Crystal record: Au8SeF6 (R-3)

Au8SeF6 was built from Ag8SF6 (R-3) by replacing Ag by Au, then replacing S by Se.

Our DFT code relaxed the cell in r2SCAN, with our DFT code's soft PAW datasets, plane waves to 500 eV, Gaussian smearing of 0.1 eV. That geometry also served for LDA (Quantum ESPRESSO). A copy was also relaxed with PBEsol (our DFT code).

Computing times, on virtual CPUs of a shared AMD EPYC server
Method | k-points | One run
r2SCAN (our DFT code) | 5×5×5 | 67 s on 1 CPU
PBEsol (our DFT code) | 5×5×5 | 39 s on 1 CPU
LDA (Quantum ESPRESSO) | 5×5×5 | not given
r2SCAN+D3(BJ)-ATM (our DFT code) | 5×5×5 | 58 s on 1 CPU
mTASK (VASP) | 5×5×5 | not given
HSE06 (VASP) | 3×3×3 | not given
One run is the wall time to compute the 15-atom cell from scratch, at fixed geometry with those k-points, plus any analysis of its bands, orbitals and charges, which differs between methods.

An atom moved by 1.1 Å as the cell relaxed, so its bonds may not be those that it was built with. The cell's proportions changed by 63% as it relaxed. A machine-learned potential finds that this structure, once disturbed, distorts and gains at least 47 meV per atom. The density of states is a broadened average over interpolated bands, and can be 20% or more from the value at the Fermi level itself.

{"space_group": "R-3 (No. 148, hexagonal axes)", "abc_angstrom": [8.028, 8.028, 12.94], "angles": [90, 90, 120], "sites": [["F", "18f", 0.3092, 0.4386, 0.0603], ["Se", "3a", 0, 0, 0], ["Au", "6c", 0, 0, 0.2749], ["Au", "18f", 0.012, 0.2528, 0.1304]]}

Property | r2SCAN | PBEsol | LDA
Formation energy (eV/atom) | −0.525 | −0.393 | n/a
Volume per atom (Å³) | 16.05 | 15.49 | n/a
Density of states within 0.4 eV of E_F (states/eV per atom) | 0.29 | 0.32 | 0.33
Highest phonon at Γ (cm⁻¹) | 290 | 298 | n/a

It has no band gap in r2SCAN. TM in the program VASP has no result, as it relaxes the crystal to another structure. The hybrid HSE06 in our DFT code has no result, as it relaxes the crystal to another structure.

At 0 K, r2SCAN finds it unstable, with imaginary vibration at the zone centre (down to 70i cm⁻¹).